Crystal record: AlZn3 (P63/mmc)

AlZn3 was modelled from Tl (P63/mmc) by replacing Tl by Al, then replacing 75% of the Al by Zn in an ordered pattern.

Method
Structure relaxed by PBEsol in the program GPAW. Relaxed separately: the machine-learned potential SevenNet-0.

Computing times, on virtual CPUs of a shared server
Method | k-points | One run
PBEsol (GPAW) | 8×8×8 | 3.6 min on 2 CPUs
r2SCAN (VASP) | 8×8×8 | not given
SevenNet-0 | n/a | under 1 s on 1 CPU
One run is the wall time to compute the 8-atom cell from scratch, at fixed geometry with those k-points, plus any analysis of its bands, orbitals and charges, which differs between methods.

The density of states is a broadened average over interpolated bands, and can be 20% or more from the value at the Fermi level itself.

Properties
Property | PBEsol | SevenNet-0
Formation energy (eV/atom) | 0.053 | 0.017
Volume per atom (Å³) | 14.76 | 15.68
Bulk modulus (GPa) | n/a | 58
Density of states within 0.4 eV of E_F (states/eV per atom) | 0.31 | n/a

It has no band gap in PBEsol, and the states at the Fermi level are mainly Zn s and Zn p.

Stability
At 0 K, SevenNet-0 finds no imaginary vibration in a supercell of 64 atoms. In PBEsol it is unstable against its elements.

Structure
The crystal is hexagonal (P63/mmc). Its primitive cell in POSCAR format:
AlZn3
1.0
0 0 -4.6549
2.7058 -4.6865 0
-2.7058 -4.6865 0
Zn Al
6 2
Direct
0.75 0.8342 0.8342
0.75 0.8342 0.3316
0.75 0.3316 0.8342
0.25 0.1658 0.6684
0.25 0.1658 0.1658
0.25 0.6684 0.1658
0.75 0.3333 0.3333
0.25 0.6667 0.6667